Relaxed structures: NbVN2

In NbVN2, one N atom in 24 (next to 6 V) was replaced by B or C. All runs used one cell of 48 atoms, in which the atoms and the lattice relaxed.

NbVN2 (P-6m2), relaxed in r2SCAN:
{"group": "P-6m2", "cell": {"a": 2.879, "c": 16.08}, "sites": [["N", "2h", "1/3", "2/3", 0.0788], ["N", "2h", "1/3", "2/3", 0.2362], ["N", "2h", "1/3", "2/3", 0.4122], ["Nb", "1f", "2/3", "1/3", 0.5], ["Nb", "2g", 0, 0, 0.3238], ["V", "1a", 0, 0, 0], ["V", "2i", "2/3", "1/3", 0.1572]]}

NbVN2 (P-6m2), relaxed in PBEsol:
{"group": "P-6m2", "cell": {"a": 2.868, "c": 15.884}, "sites": [["N", "2i", "2/3", "1/3", 0.0787], ["N", "2i", "2/3", "1/3", 0.236], ["N", "2i", "2/3", "1/3", 0.4121], ["Nb", "1d", "1/3", "2/3", 0.5], ["Nb", "2g", 0, 0, 0.3237], ["V", "1a", 0, 0, 0], ["V", "2h", "1/3", "2/3", 0.1571]]}

NbVN2 (P-6m2), relaxed in r2SCAN+D3(BJ)-ATM:
{"group": "P-6m2", "cell": {"a": 2.873, "c": 16.05}, "sites": [["N", "2h", "1/3", "2/3", 0.0788], ["N", "2h", "1/3", "2/3", 0.2361], ["N", "2h", "1/3", "2/3", 0.4122], ["Nb", "1f", "2/3", "1/3", 0.5], ["Nb", "2g", 0, 0, 0.3238], ["V", "1a", 0, 0, 0], ["V", "2i", "2/3", "1/3", 0.1571]]}

B substituting for N (next to 6 V) in NbVN2 (P-6m2), 1 in 24, relaxed in r2SCAN:
{"group": "P3m1", "cell": {"a": 5.784, "c": 16.018}, "sites": [["B", "1a", 0, 0, 0.0787], ["N", "1a", 0, 0, 0.2358], ["N", "1a", 0, 0, 0.4119], ["N", "1a", 0, 0, 0.5878], ["N", "1a", 0, 0, 0.7641], ["N", "1a", 0, 0, 0.9221], ["N", "3d", 0, 0.5, 0.5878], ["N", "3d", 0.0001, 0.5001, 0.0788], ["N", "3d", 0.0022, 0.5011, 0.2368], ["N", "3d", 0.5, 0, 0.4119], ["N", "3d", 0.5001, 0.0001, 0.7638], ["N", "3d", 0.5012, 0.0024, 0.9207], ["Nb", "1b", "1/3", "2/3", 0.4999], ["Nb", "1c", "2/3", "1/3", 0.3232], ["Nb", "1c", "2/3", "1/3", 0.6762], ["Nb", "3d", 0.1666, 0.3333, 0.3232], ["Nb", "3d", 0.1666, 0.3333, 0.6763], ["Nb", "3d", 0.3333, 0.1667, 0.4998], ["V", "1b", "1/3", "2/3", 0.1574], ["V", "1b", "1/3", "2/3", 0.8431], ["V", "1c", "2/3", "1/3", 0.9998], ["V", "3d", 0.1705, 0.3409, 0.0013], ["V", "3d", 0.3334, 0.1667, 0.8436], ["V", "3d", 0.3402, 0.1701, 0.156]]}

B substituting for N (next to 6 V) in NbVN2 (P-6m2), 1 in 24, relaxed in PBEsol:
{"group": "P3m1", "cell": {"a": 5.76, "c": 15.831}, "sites": [["B", "1a", 0, 0, 0.0786], ["N", "1a", 0, 0, 0.2354], ["N", "1a", 0, 0, 0.4119], ["N", "1a", 0, 0, 0.5879], ["N", "1a", 0, 0, 0.7643], ["N", "1a", 0, 0, 0.9225], ["N", "3d", 0.0001, 0.5, 0.4119], ["N", "3d", 0.0002, 0.5001, 0.0787], ["N", "3d", 0.0022, 0.5011, 0.2367], ["N", "3d", 0.5, 0, 0.5879], ["N", "3d", 0.5001, 0.0001, 0.7639], ["N", "3d", 0.5012, 0.0024, 0.9207], ["Nb", "1b", "1/3", "2/3", 0.4999], ["Nb", "1c", "2/3", "1/3", 0.3233], ["Nb", "1c", "2/3", "1/3", 0.6764], ["Nb", "3d", 0.1666, 0.3331, 0.3232], ["Nb", "3d", 0.1666, 0.3333, 0.6764], ["Nb", "3d", 0.3333, 0.1666, 0.4998], ["V", "1b", "1/3", "2/3", 0.157], ["V", "1b", "1/3", "2/3", 0.843], ["V", "1c", "2/3", "1/3", 0.0001], ["V", "3d", 0.1709, 0.3417, 0.0007], ["V", "3d", 0.3331, 0.1666, 0.8437], ["V", "3d", 0.341, 0.1705, 0.1564]]}

B substituting for N (next to 6 V) in NbVN2 (P-6m2), 1 in 24, relaxed in r2SCAN+D3(BJ)-ATM:
{"group": "P3m1", "cell": {"a": 5.772, "c": 15.988}, "sites": [["B", "1a", 0, 0, 0.0787], ["N", "1a", 0, 0, 0.2356], ["N", "1a", 0, 0, 0.4119], ["N", "1a", 0, 0, 0.5878], ["N", "1a", 0, 0, 0.7642], ["N", "1a", 0, 0, 0.9222], ["N", "3d", 0, 0.5, 0.5878], ["N", "3d", 0.0002, 0.5001, 0.0788], ["N", "3d", 0.0022, 0.5011, 0.2367], ["N", "3d", 0.5, 0, 0.4119], ["N", "3d", 0.5001, 0.0001, 0.7639], ["N", "3d", 0.5012, 0.0025, 0.9207], ["Nb", "1b", "1/3", "2/3", 0.4999], ["Nb", "1c", "2/3", "1/3", 0.3232], ["Nb", "1c", "2/3", "1/3", 0.6762], ["Nb", "3d", 0.1666, 0.3333, 0.3232], ["Nb", "3d", 0.1666, 0.3333, 0.6763], ["Nb", "3d", 0.3333, 0.1667, 0.4998], ["V", "1b", "1/3", "2/3", 0.1574], ["V", "1b", "1/3", "2/3", 0.8432], ["V", "1c", "2/3", "1/3", 0.9998], ["V", "3d", 0.1704, 0.3408, 0.0013], ["V", "3d", 0.3334, 0.1667, 0.8437], ["V", "3d", 0.3402, 0.1701, 0.156]]}

C substituting for N (next to 6 V) in NbVN2 (P-6m2), 1 in 24, relaxed in r2SCAN:
{"group": "P3m1", "cell": {"a": 5.768, "c": 16.051}, "sites": [["C", "1a", 0, 0, 0.0788], ["N", "1a", 0, 0, 0.2364], ["N", "1a", 0, 0, 0.4121], ["N", "1a", 0, 0, 0.5878], ["N", "1a", 0, 0, 0.7639], ["N", "1a", 0, 0, 0.9211], ["N", "3d", 0, 0.5, 0.7639], ["N", "3d", 0, 0.5, 0.5878], ["N", "3d", 0.0001, 0.5, 0.0788], ["N", "3d", 0.0011, 0.5006, 0.2364], ["N", "3d", 0.5001, 0.0001, 0.412], ["N", "3d", 0.5006, 0.0012, 0.9211], ["Nb", "1b", "1/3", "2/3", 0.4999], ["Nb", "1c", "2/3", "1/3", 0.3232], ["Nb", "1c", "2/3", "1/3", 0.6762], ["Nb", "3d", 0.1667, 0.3333, 0.6763], ["Nb", "3d", 0.1667, 0.3335, 0.3235], ["Nb", "3d", 0.3333, 0.1667, 0.4999], ["V", "1b", "1/3", "2/3", 0.1574], ["V", "1b", "1/3", "2/3", 0.8433], ["V", "1c", "2/3", "1/3", 0.9998], ["V", "3d", 0.1668, 0.3335, 0.0011], ["V", "3d", 0.3334, 0.1667, 0.1562], ["V", "3d", 0.3336, 0.1668, 0.8432]]}

C substituting for N (next to 6 V) in NbVN2 (P-6m2), 1 in 24, relaxed in PBEsol:
{"group": "P3m1", "cell": {"a": 5.745, "c": 15.858}, "sites": [["C", "1a", 0, 0, 0.0787], ["N", "1a", 0, 0, 0.2362], ["N", "1a", 0, 0, 0.4119], ["N", "1a", 0, 0, 0.5879], ["N", "1a", 0, 0, 0.7641], ["N", "1a", 0, 0, 0.9213], ["N", "3d", 0.0001, 0.5, 0.0787], ["N", "3d", 0.0011, 0.5005, 0.2362], ["N", "3d", 0.5, 0, 0.7641], ["N", "3d", 0.5, 0, 0.5879], ["N", "3d", 0.5001, 0.0001, 0.4119], ["N", "3d", 0.5006, 0.0011, 0.9212], ["Nb", "1b", "1/3", "2/3", 0.4999], ["Nb", "1c", "2/3", "1/3", 0.3232], ["Nb", "1c", "2/3", "1/3", 0.6764], ["Nb", "3d", 0.1667, 0.3333, 0.6764], ["Nb", "3d", 0.1667, 0.3334, 0.3234], ["Nb", "3d", "1/3", "1/6", 0.4999], ["V", "1b", "1/3", "2/3", 0.1571], ["V", "1b", "1/3", "2/3", 0.8433], ["V", "1c", "2/3", "1/3", 0.9999], ["V", "3d", 0.1671, 0.3342, 0.0008], ["V", "3d", 0.3334, 0.1667, 0.8433], ["V", "3d", 0.334, 0.167, 0.1563]]}

C substituting for N (next to 6 V) in NbVN2 (P-6m2), 1 in 24, relaxed in r2SCAN+D3(BJ)-ATM:
{"group": "P3m1", "cell": {"a": 5.756, "c": 16.02}, "sites": [["C", "1a", 0, 0, 0.0788], ["N", "1a", 0, 0, 0.2364], ["N", "1a", 0, 0, 0.412], ["N", "1a", 0, 0, 0.5878], ["N", "1a", 0, 0, 0.764], ["N", "1a", 0, 0, 0.9211], ["N", "3d", 0, 0.5, 0.764], ["N", "3d", 0, 0.5, 0.5878], ["N", "3d", 0.0001, 0.5, 0.0788], ["N", "3d", 0.0011, 0.5006, 0.2363], ["N", "3d", 0.5001, 0.0001, 0.412], ["N", "3d", 0.5006, 0.0012, 0.9211], ["Nb", "1b", "1/3", "2/3", 0.4999], ["Nb", "1c", "2/3", "1/3", 0.3232], ["Nb", "1c", "2/3", "1/3", 0.6763], ["Nb", "3d", 0.1667, 0.3333, 0.6763], ["Nb", "3d", 0.1667, 0.3335, 0.3235], ["Nb", "3d", 0.3333, 0.1667, 0.4999], ["V", "1b", "1/3", "2/3", 0.1574], ["V", "1b", "1/3", "2/3", 0.8433], ["V", "1c", "2/3", "1/3", 0.9998], ["V", "3d", 0.1668, 0.3335, 0.001], ["V", "3d", 0.3335, 0.1667, 0.1562], ["V", "3d", 0.3336, 0.1668, 0.8432]]}
